Relaxed structures: Ba2SrCaS4

The Sr and Ba atoms of Ba2SrCaS4 were arranged in different patterns on the sites that they share. All patterns used one cell of 16 atoms with 6 of these sites, and the atoms and the lattice relaxed.

Ba2SrCaS4 (P2/m), relaxed in PBEsol (VASP):
{"group": "P2/m", "cell": {"a": 7.428, "b": 4.29, "c": 7.458, "beta": 109.38}, "sites": [["Ba", "1a", 0, 0, 0], ["Ba", "1e", 0.5, 0.5, 0], ["Ca", "1g", 0.5, 0, 0.5], ["S", "2m", 0.2499, 0, 0.7319], ["S", "2n", 0.2627, 0.5, 0.2715], ["Sr", "1f", 0, 0.5, 0.5]]}

Ba2SrCaS4 (Cmmm), relaxed in PBEsol (VASP):
{"group": "Cmmm", "cell": {"a": 8.639, "b": 12.204, "c": 4.321}, "sites": [["Ba", "4f", 0.25, 0.25, 0.5], ["Ca", "2b", 0, 0.5, 0], ["S", "4h", 0.2424, 0.5, 0.5], ["S", "4i", 0, 0.2551, 0], ["Sr", "2a", 0, 0, 0]]}

Ba2SrCaS4 (P-1), relaxed in PBEsol (VASP):
{"group": "P-1", "cell": {"a": 8.607, "b": 8.611, "c": 8.614, "alpha": 90.04, "beta": 119.96, "gamma": 119.95}, "sites": [["Ba", "1c", 0, 0.5, 0], ["Ba", "1d", 0.5, 0, 0], ["Ba", "1e", 0.5, 0.5, 0], ["Ba", "1h", 0.5, 0.5, 0.5], ["Ca", "1f", 0.5, 0, 0.5], ["Ca", "1g", 0, 0.5, 0.5], ["S", "2i", 0, 0.25, 0.2592], ["S", "2i", 0.0161, 0.7586, 0.266], ["S", "2i", 0.4905, 0.2357, 0.7357], ["S", "2i", 0.4915, 0.7545, 0.737], ["Sr", "1a", 0, 0, 0], ["Sr", "1b", 0, 0, 0.5]]}

Ba2SrCaS4 (P-1), relaxed in r2SCAN (VASP):
{"group": "P-1", "cell": {"a": 8.717, "b": 8.723, "c": 8.727, "alpha": 90.04, "beta": 119.95, "gamma": 119.95}, "sites": [["Ba", "1c", 0, 0.5, 0], ["Ba", "1d", 0.5, 0, 0], ["Ba", "1e", 0.5, 0.5, 0], ["Ba", "1h", 0.5, 0.5, 0.5], ["Ca", "1f", 0.5, 0, 0.5], ["Ca", "1g", 0, 0.5, 0.5], ["S", "2i", 0, 0.7503, 0.7407], ["S", "2i", 0.0163, 0.7589, 0.2662], ["S", "2i", 0.4901, 0.2354, 0.7354], ["S", "2i", 0.4917, 0.7547, 0.737], ["Sr", "1a", 0, 0, 0], ["Sr", "1b", 0, 0, 0.5]]}

Ba2SrCaS4 (Imma), relaxed in PBEsol (VASP):
{"group": "Imma", "cell": {"a": 8.59, "b": 8.594, "c": 12.147}, "sites": [["Ba", "4a", 0, 0, 0], ["Ba", "4d", 0.25, 0.25, 0.75], ["Ca", "4c", 0.25, 0.25, 0.25], ["S", "8h", 0, 0.0171, 0.2544], ["S", "8i", 0.2409, 0.25, 0.491], ["Sr", "4b", 0, 0, 0.5]]}

Ba2SrCaS4 (Imma), relaxed in r2SCAN (VASP):
{"group": "Imma", "cell": {"a": 8.701, "b": 8.707, "c": 12.306}, "sites": [["Ba", "4a", 0, 0, 0], ["Ba", "4c", 0.25, 0.25, 0.25], ["Ca", "4d", 0.25, 0.25, 0.75], ["S", "8h", 0, 0.0173, 0.7454], ["S", "8i", 0.2406, 0.25, 0.5091], ["Sr", "4b", 0, 0, 0.5]]}
